Relaxed structures: In5Al3As4Sb4

In In5Al3As4Sb4, every As atom was replaced by N or P. Each began in the structure of In5Al3As4Sb4, and the atoms and the lattice relaxed within its symmetry.

In5Al3As4Sb4 (R3m), relaxed in PBEsol (our DFT code):
{"group": "R3m", "cell": {"a": 4.359, "c": 85.308}, "sites": [["Al", "3a", 0, 0, 0.4016], ["Al", "3a", 0, 0, 0.6575], ["Al", "3a", 0, 0, 0.9088], ["As", "3a", 0, 0, 0.3729], ["As", "3a", 0, 0, 0.5007], ["As", "3a", 0, 0, 0.6287], ["As", "3a", 0, 0, 0.9984], ["In", "3a", 0, 0, 0.0295], ["In", "3a", 0, 0, 0.1574], ["In", "3a", 0, 0, 0.2855], ["In", "3a", 0, 0, 0.5314], ["In", "3a", 0, 0, 0.778], ["Sb", "3a", 0, 0, 0.1244], ["Sb", "3a", 0, 0, 0.2523], ["Sb", "3a", 0, 0, 0.7452], ["Sb", "3a", 0, 0, 0.8777]]}

In5Al3As4Sb4 (R3m), relaxed in BEEF-vdW (VASP):
{"group": "R3m", "cell": {"a": 4.448, "c": 87.186}, "sites": [["Al", "3a", 0, 0, 0.4015], ["Al", "3a", 0, 0, 0.6574], ["Al", "3a", 0, 0, 0.9088], ["As", "3a", 0, 0, 0.373], ["As", "3a", 0, 0, 0.5009], ["As", "3a", 0, 0, 0.6288], ["As", "3a", 0, 0, 0.9984], ["In", "3a", 0, 0, 0.0294], ["In", "3a", 0, 0, 0.1574], ["In", "3a", 0, 0, 0.2854], ["In", "3a", 0, 0, 0.5316], ["In", "3a", 0, 0, 0.7779], ["Sb", "3a", 0, 0, 0.1243], ["Sb", "3a", 0, 0, 0.2522], ["Sb", "3a", 0, 0, 0.7449], ["Sb", "3a", 0, 0, 0.8779]]}

In5Al3As4Sb4 (R3m), relaxed in r2SCAN+D3(BJ)-ATM+SOC (our DFT code):
{"group": "R3m", "cell": {"a": 4.355, "c": 85.383}, "sites": [["Al", "3a", 0, 0, 0.0912], ["Al", "3a", 0, 0, 0.3426], ["Al", "3a", 0, 0, 0.5985], ["As", "3a", 0, 0, 0.0015], ["As", "3a", 0, 0, 0.3712], ["As", "3a", 0, 0, 0.4993], ["As", "3a", 0, 0, 0.6271], ["In", "3a", 0, 0, 0.222], ["In", "3a", 0, 0, 0.4686], ["In", "3a", 0, 0, 0.7146], ["In", "3a", 0, 0, 0.8426], ["In", "3a", 0, 0, 0.9705], ["Sb", "3a", 0, 0, 0.1222], ["Sb", "3a", 0, 0, 0.2549], ["Sb", "3a", 0, 0, 0.7477], ["Sb", "3a", 0, 0, 0.8756]]}

In5Al3As4Sb4 (R3m), relaxed in HSE06 (our DFT code):
{"group": "R3m", "cell": {"a": 4.371, "c": 85.62}, "sites": [["Al", "3a", 0, 0, 0.4017], ["Al", "3a", 0, 0, 0.6573], ["Al", "3a", 0, 0, 0.9087], ["As", "3a", 0, 0, 0.373], ["As", "3a", 0, 0, 0.5007], ["As", "3a", 0, 0, 0.6287], ["As", "3a", 0, 0, 0.9985], ["In", "3a", 0, 0, 0.0296], ["In", "3a", 0, 0, 0.1573], ["In", "3a", 0, 0, 0.2853], ["In", "3a", 0, 0, 0.5315], ["In", "3a", 0, 0, 0.7782], ["Sb", "3a", 0, 0, 0.1244], ["Sb", "3a", 0, 0, 0.2522], ["Sb", "3a", 0, 0, 0.7453], ["Sb", "3a", 0, 0, 0.8776]]}

In5Al3As4Sb4 (R3m), relaxed in HSE03 (our DFT code):
{"group": "R3m", "cell": {"a": 4.377, "c": 85.751}, "sites": [["Al", "3a", 0, 0, 0.4017], ["Al", "3a", 0, 0, 0.6573], ["Al", "3a", 0, 0, 0.9087], ["As", "3a", 0, 0, 0.373], ["As", "3a", 0, 0, 0.5007], ["As", "3a", 0, 0, 0.6287], ["As", "3a", 0, 0, 0.9985], ["In", "3a", 0, 0, 0.0296], ["In", "3a", 0, 0, 0.1574], ["In", "3a", 0, 0, 0.2853], ["In", "3a", 0, 0, 0.5315], ["In", "3a", 0, 0, 0.7782], ["Sb", "3a", 0, 0, 0.1244], ["Sb", "3a", 0, 0, 0.2522], ["Sb", "3a", 0, 0, 0.7453], ["Sb", "3a", 0, 0, 0.8777]]}

In5Al3As4Sb4 (R3m), relaxed in LDA (CP2K):
{"group": "R3m", "cell": {"a": 4.326, "c": 84.622}, "sites": [["Al", "3a", 0, 0, 0.0912], ["Al", "3a", 0, 0, 0.3425], ["Al", "3a", 0, 0, 0.5983], ["As", "3a", 0, 0, 0.0016], ["As", "3a", 0, 0, 0.3713], ["As", "3a", 0, 0, 0.4993], ["As", "3a", 0, 0, 0.627], ["In", "3a", 0, 0, 0.2219], ["In", "3a", 0, 0, 0.4685], ["In", "3a", 0, 0, 0.7147], ["In", "3a", 0, 0, 0.8426], ["In", "3a", 0, 0, 0.9705], ["Sb", "3a", 0, 0, 0.1223], ["Sb", "3a", 0, 0, 0.2548], ["Sb", "3a", 0, 0, 0.7478], ["Sb", "3a", 0, 0, 0.8756]]}

In5Al3N4Sb4 (R3m), unstable to distortion according to a learned potential, relaxed in PBEsol (our DFT code):
{"group": "R3m", "cell": {"a": 3.396, "c": 98.016}, "sites": [["Al", "3a", 0, 0, 0.0847], ["Al", "3a", 0, 0, 0.3405], ["Al", "3a", 0, 0, 0.6188], ["In", "3a", 0, 0, 0.2331], ["In", "3a", 0, 0, 0.4759], ["In", "3a", 0, 0, 0.7014], ["In", "3a", 0, 0, 0.8399], ["In", "3a", 0, 0, 0.9796], ["N", "3a", 0, 0, 0.0017], ["N", "3a", 0, 0, 0.3595], ["N", "3a", 0, 0, 0.4983], ["N", "3a", 0, 0, 0.6375], ["Sb", "3a", 0, 0, 0.1126], ["Sb", "3a", 0, 0, 0.2662], ["Sb", "3a", 0, 0, 0.7311], ["Sb", "3a", 0, 0, 0.8694]]}

In5Al3N4Sb4 (R3m), unstable to distortion according to a learned potential, relaxed in HSE06 (our DFT code):
{"group": "R3m", "cell": {"a": 3.407, "c": 99.219}, "sites": [["Al", "3a", 0, 0, 0.0838], ["Al", "3a", 0, 0, 0.3405], ["Al", "3a", 0, 0, 0.6196], ["In", "3a", 0, 0, 0.2332], ["In", "3a", 0, 0, 0.4763], ["In", "3a", 0, 0, 0.701], ["In", "3a", 0, 0, 0.8398], ["In", "3a", 0, 0, 0.9798], ["N", "3a", 0, 0, 0.0016], ["N", "3a", 0, 0, 0.3592], ["N", "3a", 0, 0, 0.4987], ["N", "3a", 0, 0, 0.638], ["Sb", "3a", 0, 0, 0.1113], ["Sb", "3a", 0, 0, 0.2675], ["Sb", "3a", 0, 0, 0.7306], ["Sb", "3a", 0, 0, 0.8691]]}

In5Al3N4Sb4 (R3m), unstable to distortion according to a learned potential, relaxed in HSE03 (our DFT code):
{"group": "R3m", "cell": {"a": 3.411, "c": 99.25}, "sites": [["Al", "3a", 0, 0, 0.3804], ["Al", "3a", 0, 0, 0.6595], ["Al", "3a", 0, 0, 0.9161], ["In", "3a", 0, 0, 0.0202], ["In", "3a", 0, 0, 0.1602], ["In", "3a", 0, 0, 0.2991], ["In", "3a", 0, 0, 0.5237], ["In", "3a", 0, 0, 0.7668], ["N", "3a", 0, 0, 0.362], ["N", "3a", 0, 0, 0.5014], ["N", "3a", 0, 0, 0.6408], ["N", "3a", 0, 0, 0.9984], ["Sb", "3a", 0, 0, 0.1309], ["Sb", "3a", 0, 0, 0.2694], ["Sb", "3a", 0, 0, 0.7325], ["Sb", "3a", 0, 0, 0.8887]]}

In5Al3P4Sb4 (R3m), relaxed in PBEsol (our DFT code):
{"group": "R3m", "cell": {"a": 4.281, "c": 84.024}, "sites": [["Al", "3a", 0, 0, 0.0906], ["Al", "3a", 0, 0, 0.3421], ["Al", "3a", 0, 0, 0.6003], ["In", "3a", 0, 0, 0.2227], ["In", "3a", 0, 0, 0.4692], ["In", "3a", 0, 0, 0.7128], ["In", "3a", 0, 0, 0.842], ["In", "3a", 0, 0, 0.9711], ["P", "3a", 0, 0, 0.0016], ["P", "3a", 0, 0, 0.3702], ["P", "3a", 0, 0, 0.4994], ["P", "3a", 0, 0, 0.6283], ["Sb", "3a", 0, 0, 0.1221], ["Sb", "3a", 0, 0, 0.256], ["Sb", "3a", 0, 0, 0.7463], ["Sb", "3a", 0, 0, 0.8755]]}

In5Al3P4Sb4 (R3m), relaxed in BEEF-vdW (VASP):
{"group": "R3m", "cell": {"a": 4.355, "c": 85.672}, "sites": [["Al", "3a", 0, 0, 0.0904], ["Al", "3a", 0, 0, 0.3421], ["Al", "3a", 0, 0, 0.6006], ["In", "3a", 0, 0, 0.223], ["In", "3a", 0, 0, 0.4691], ["In", "3a", 0, 0, 0.7126], ["In", "3a", 0, 0, 0.8419], ["In", "3a", 0, 0, 0.9712], ["P", "3a", 0, 0, 0.0016], ["P", "3a", 0, 0, 0.3699], ["P", "3a", 0, 0, 0.4992], ["P", "3a", 0, 0, 0.6283], ["Sb", "3a", 0, 0, 0.1218], ["Sb", "3a", 0, 0, 0.2564], ["Sb", "3a", 0, 0, 0.7463], ["Sb", "3a", 0, 0, 0.8756]]}

In5Al3P4Sb4 (R3m), relaxed in r2SCAN+D3(BJ)-ATM+SOC (our DFT code):
{"group": "R3m", "cell": {"a": 4.28, "c": 84.118}, "sites": [["Al", "3a", 0, 0, 0.3998], ["Al", "3a", 0, 0, 0.6578], ["Al", "3a", 0, 0, 0.9094], ["In", "3a", 0, 0, 0.029], ["In", "3a", 0, 0, 0.158], ["In", "3a", 0, 0, 0.2871], ["In", "3a", 0, 0, 0.5308], ["In", "3a", 0, 0, 0.7773], ["P", "3a", 0, 0, 0.3718], ["P", "3a", 0, 0, 0.5007], ["P", "3a", 0, 0, 0.6298], ["P", "3a", 0, 0, 0.9985], ["Sb", "3a", 0, 0, 0.1245], ["Sb", "3a", 0, 0, 0.2535], ["Sb", "3a", 0, 0, 0.7441], ["Sb", "3a", 0, 0, 0.878]]}

In5Al3P4Sb4 (R3m), relaxed in HSE06 (our DFT code):
{"group": "R3m", "cell": {"a": 4.293, "c": 84.3}, "sites": [["Al", "3a", 0, 0, 0.3999], ["Al", "3a", 0, 0, 0.6577], ["Al", "3a", 0, 0, 0.9093], ["In", "3a", 0, 0, 0.0291], ["In", "3a", 0, 0, 0.1579], ["In", "3a", 0, 0, 0.287], ["In", "3a", 0, 0, 0.5308], ["In", "3a", 0, 0, 0.7775], ["P", "3a", 0, 0, 0.3719], ["P", "3a", 0, 0, 0.5007], ["P", "3a", 0, 0, 0.6298], ["P", "3a", 0, 0, 0.9986], ["Sb", "3a", 0, 0, 0.1245], ["Sb", "3a", 0, 0, 0.2534], ["Sb", "3a", 0, 0, 0.7442], ["Sb", "3a", 0, 0, 0.8779]]}

In5Al3P4Sb4 (R3m), relaxed in HSE03 (our DFT code):
{"group": "R3m", "cell": {"a": 4.299, "c": 84.417}, "sites": [["Al", "3a", 0, 0, 0.3999], ["Al", "3a", 0, 0, 0.6577], ["Al", "3a", 0, 0, 0.9093], ["In", "3a", 0, 0, 0.029], ["In", "3a", 0, 0, 0.1579], ["In", "3a", 0, 0, 0.287], ["In", "3a", 0, 0, 0.5309], ["In", "3a", 0, 0, 0.7774], ["P", "3a", 0, 0, 0.3719], ["P", "3a", 0, 0, 0.5007], ["P", "3a", 0, 0, 0.6298], ["P", "3a", 0, 0, 0.9985], ["Sb", "3a", 0, 0, 0.1245], ["Sb", "3a", 0, 0, 0.2534], ["Sb", "3a", 0, 0, 0.7441], ["Sb", "3a", 0, 0, 0.8779]]}

In5Al3P4Sb4 (R3m), relaxed in LDA (CP2K):
{"group": "R3m", "cell": {"a": 4.25, "c": 83.332}, "sites": [["Al", "3a", 0, 0, 0.3999], ["Al", "3a", 0, 0, 0.6579], ["Al", "3a", 0, 0, 0.9094], ["In", "3a", 0, 0, 0.029], ["In", "3a", 0, 0, 0.158], ["In", "3a", 0, 0, 0.2871], ["In", "3a", 0, 0, 0.5308], ["In", "3a", 0, 0, 0.7773], ["P", "3a", 0, 0, 0.3718], ["P", "3a", 0, 0, 0.5006], ["P", "3a", 0, 0, 0.6298], ["P", "3a", 0, 0, 0.9984], ["Sb", "3a", 0, 0, 0.1245], ["Sb", "3a", 0, 0, 0.2535], ["Sb", "3a", 0, 0, 0.7441], ["Sb", "3a", 0, 0, 0.8779]]}

In5Al3P4Sb4 (R3m), held on the lattice of In5Al3As4Sb4, relaxed in r2SCAN (our DFT code):
{"group": "R3m", "cell": {"a": 4.374, "c": 85.71}, "sites": [["Al", "3a", 0, 0, 0.3999], ["Al", "3a", 0, 0, 0.6576], ["Al", "3a", 0, 0, 0.9092], ["In", "3a", 0, 0, 0.0291], ["In", "3a", 0, 0, 0.158], ["In", "3a", 0, 0, 0.287], ["In", "3a", 0, 0, 0.5309], ["In", "3a", 0, 0, 0.7775], ["P", "3a", 0, 0, 0.372], ["P", "3a", 0, 0, 0.5008], ["P", "3a", 0, 0, 0.6298], ["P", "3a", 0, 0, 0.9986], ["Sb", "3a", 0, 0, 0.1244], ["Sb", "3a", 0, 0, 0.2533], ["Sb", "3a", 0, 0, 0.7441], ["Sb", "3a", 0, 0, 0.8777]]}

In5Al3P4Sb4 (R3m), held on the lattice of In5Al3As4Sb4, relaxed in PBEsol (our DFT code):
{"group": "R3m", "cell": {"a": 4.359, "c": 85.309}, "sites": [["Al", "3a", 0, 0, 0.3998], ["Al", "3a", 0, 0, 0.6578], ["Al", "3a", 0, 0, 0.9094], ["In", "3a", 0, 0, 0.029], ["In", "3a", 0, 0, 0.1581], ["In", "3a", 0, 0, 0.2872], ["In", "3a", 0, 0, 0.5308], ["In", "3a", 0, 0, 0.7774], ["P", "3a", 0, 0, 0.3718], ["P", "3a", 0, 0, 0.5007], ["P", "3a", 0, 0, 0.6298], ["P", "3a", 0, 0, 0.9986], ["Sb", "3a", 0, 0, 0.1244], ["Sb", "3a", 0, 0, 0.2535], ["Sb", "3a", 0, 0, 0.744], ["Sb", "3a", 0, 0, 0.8778]]}

In5Al3P4Sb4 (R3m), held on the lattice of In5Al3As4Sb4, relaxed in HSE06 (our DFT code):
{"group": "R3m", "cell": {"a": 4.371, "c": 85.619}, "sites": [["Al", "3a", 0, 0, 0.0908], ["Al", "3a", 0, 0, 0.3424], ["Al", "3a", 0, 0, 0.6], ["In", "3a", 0, 0, 0.2224], ["In", "3a", 0, 0, 0.4691], ["In", "3a", 0, 0, 0.7131], ["In", "3a", 0, 0, 0.8421], ["In", "3a", 0, 0, 0.9709], ["P", "3a", 0, 0, 0.0013], ["P", "3a", 0, 0, 0.3703], ["P", "3a", 0, 0, 0.4992], ["P", "3a", 0, 0, 0.628], ["Sb", "3a", 0, 0, 0.1223], ["Sb", "3a", 0, 0, 0.2558], ["Sb", "3a", 0, 0, 0.7467], ["Sb", "3a", 0, 0, 0.8756]]}

In5Al3P4Sb4 (R3m), held on the lattice of In5Al3As4Sb4, relaxed in HSE03 (our DFT code):
{"group": "R3m", "cell": {"a": 4.377, "c": 85.751}, "sites": [["Al", "3a", 0, 0, 0.3999], ["Al", "3a", 0, 0, 0.6576], ["Al", "3a", 0, 0, 0.9092], ["In", "3a", 0, 0, 0.0291], ["In", "3a", 0, 0, 0.158], ["In", "3a", 0, 0, 0.287], ["In", "3a", 0, 0, 0.5309], ["In", "3a", 0, 0, 0.7775], ["P", "3a", 0, 0, 0.372], ["P", "3a", 0, 0, 0.5008], ["P", "3a", 0, 0, 0.6298], ["P", "3a", 0, 0, 0.9987], ["Sb", "3a", 0, 0, 0.1244], ["Sb", "3a", 0, 0, 0.2533], ["Sb", "3a", 0, 0, 0.7441], ["Sb", "3a", 0, 0, 0.8777]]}
